Relaxed structures: SrCa5O6

In SrCa5O6, a fraction x of the Ca atoms was replaced by Mg. Every composition used one cell of 12 atoms with 5 of these sites, and the atoms and the lattice relaxed.

SrCa5O6 (C2/m), relaxed in HSE06 (VASP):
{"group": "C2/m", "cell": {"a": 5.967, "b": 10.339, "c": 5.963, "beta": 109.48}, "sites": [["Ca", "2d", 0, 0.5, 0.5], ["Ca", "4g", 0, 0.3334, 0], ["Ca", "4h", 0, 0.1684, 0.5], ["O", "4i", 0.2422, 0.5, 0.2563], ["O", "8j", 0.2436, 0.3283, 0.7464], ["Sr", "2a", 0, 0, 0]]}

SrCa5O6 (C2/m), relaxed in PBEsol (VASP):
{"group": "C2/m", "cell": {"a": 5.93, "b": 10.272, "c": 5.925, "beta": 109.48}, "sites": [["Ca", "2d", 0, 0.5, 0.5], ["Ca", "4g", 0, 0.3334, 0], ["Ca", "4h", 0, 0.1682, 0.5], ["O", "4i", 0.2419, 0.5, 0.2564], ["O", "8j", 0.2434, 0.3281, 0.7461], ["Sr", "2a", 0, 0, 0]]}

SrCa5O6 (C2/m), relaxed in r2SCAN (VASP):
{"group": "C2/m", "cell": {"a": 5.97, "b": 10.343, "c": 5.965, "beta": 109.48}, "sites": [["Ca", "2d", 0, 0.5, 0.5], ["Ca", "4g", 0, 0.3334, 0], ["Ca", "4h", 0, 0.1681, 0.5], ["O", "4i", 0.2421, 0.5, 0.2565], ["O", "8j", 0.2435, 0.3282, 0.7462], ["Sr", "2a", 0, 0, 0]]}

SrCa4MgO6 (C2/m), relaxed in PBEsol (VASP):
{"group": "C2/m", "cell": {"a": 5.819, "b": 10.144, "c": 5.794, "beta": 108.73}, "sites": [["Ca", "4g", 0, 0.3354, 0], ["Ca", "4h", 0, 0.1684, 0.5], ["Mg", "2d", 0, 0.5, 0.5], ["O", "4i", 0.2288, 0.5, 0.2686], ["O", "8j", 0.2373, 0.3333, 0.7416], ["Sr", "2a", 0, 0, 0]]}

SrCa4MgO6 (C2/m), relaxed in r2SCAN (VASP):
{"group": "C2/m", "cell": {"a": 5.851, "b": 10.2, "c": 5.825, "beta": 108.7}, "sites": [["Ca", "4g", 0, 0.3355, 0], ["Ca", "4h", 0, 0.1683, 0.5], ["Mg", "2d", 0, 0.5, 0.5], ["O", "4i", 0.2277, 0.5, 0.2701], ["O", "8j", 0.2368, 0.3338, 0.7413], ["Sr", "2a", 0, 0, 0]]}

SrCa2Mg3O6 (C2/m), relaxed in PBEsol (VASP):
{"group": "C2/m", "cell": {"a": 5.614, "b": 9.875, "c": 5.522, "beta": 107.39}, "sites": [["Ca", "4h", 0, 0.1693, 0.5], ["Mg", "2d", 0, 0.5, 0.5], ["Mg", "4g", 0, 0.3393, 0], ["O", "4i", 0.2122, 0.5, 0.2571], ["O", "8j", 0.2285, 0.3278, 0.7585], ["Sr", "2a", 0, 0, 0]]}

SrCa2Mg3O6 (C2/m), relaxed in r2SCAN (VASP):
{"group": "C2/m", "cell": {"a": 5.635, "b": 9.907, "c": 5.524, "beta": 107.2}, "sites": [["Ca", "4h", 0, 0.1692, 0.5], ["Mg", "2d", 0, 0.5, 0.5], ["Mg", "4g", 0, 0.3407, 0], ["O", "4i", 0.2103, 0.5, 0.2569], ["O", "8j", 0.2265, 0.3284, 0.7592], ["Sr", "2a", 0, 0, 0]]}

SrCaMg4O6 (C2), relaxed in PBEsol (VASP):
{"group": "C2", "cell": {"a": 5.497, "b": 9.683, "c": 5.446, "beta": 108.3}, "sites": [["Ca", "2b", 0, 0.8353, 0.5], ["Mg", "2a", 0, 0.3255, 0], ["Mg", "2a", 0, 0.661, 0], ["Mg", "2b", 0, 0.1759, 0.5], ["Mg", "2b", 0, 0.5097, 0.5], ["O", "4c", 0.2197, 0.5086, 0.264], ["O", "4c", 0.2232, 0.3171, 0.7546], ["O", "4c", 0.243, 0.6723, 0.7475], ["Sr", "2a", 0, 0.9963, 0]]}

SrCaMg4O6 (C2), relaxed in r2SCAN (VASP):
{"group": "C2", "cell": {"a": 5.491, "b": 9.754, "c": 5.441, "beta": 108.03}, "sites": [["Ca", "2b", 0, 0.8373, 0.5], ["Mg", "2a", 0, 0.3257, 0], ["Mg", "2a", 0, 0.6614, 0], ["Mg", "2b", 0, 0.1794, 0.5], ["Mg", "2b", 0, 0.5197, 0.5], ["O", "4c", 0.2138, 0.5067, 0.2618], ["O", "4c", 0.2283, 0.3122, 0.7619], ["O", "4c", 0.2444, 0.6713, 0.742], ["Sr", "2a", 0, 0.9961, 0]]}

SrMg5O6 (C2/m), relaxed in PBEsol (VASP):
{"group": "C2/m", "cell": {"a": 5.402, "b": 9.388, "c": 5.373, "beta": 109.43}, "sites": [["Mg", "2d", 0, 0.5, 0.5], ["Mg", "4g", 0, 0.3313, 0], ["Mg", "4h", 0, 0.171, 0.5], ["O", "4i", 0.2323, 0.5, 0.2737], ["O", "8j", 0.2307, 0.3188, 0.7433], ["Sr", "2a", 0, 0, 0]]}

SrMg5O6 (C2/m), relaxed in r2SCAN (VASP):
{"group": "C2/m", "cell": {"a": 5.398, "b": 9.384, "c": 5.366, "beta": 109.44}, "sites": [["Mg", "2d", 0, 0.5, 0.5], ["Mg", "4g", 0, 0.331, 0], ["Mg", "4h", 0, 0.1713, 0.5], ["O", "4i", 0.2316, 0.5, 0.2748], ["O", "8j", 0.23, 0.3181, 0.7433], ["Sr", "2a", 0, 0, 0]]}
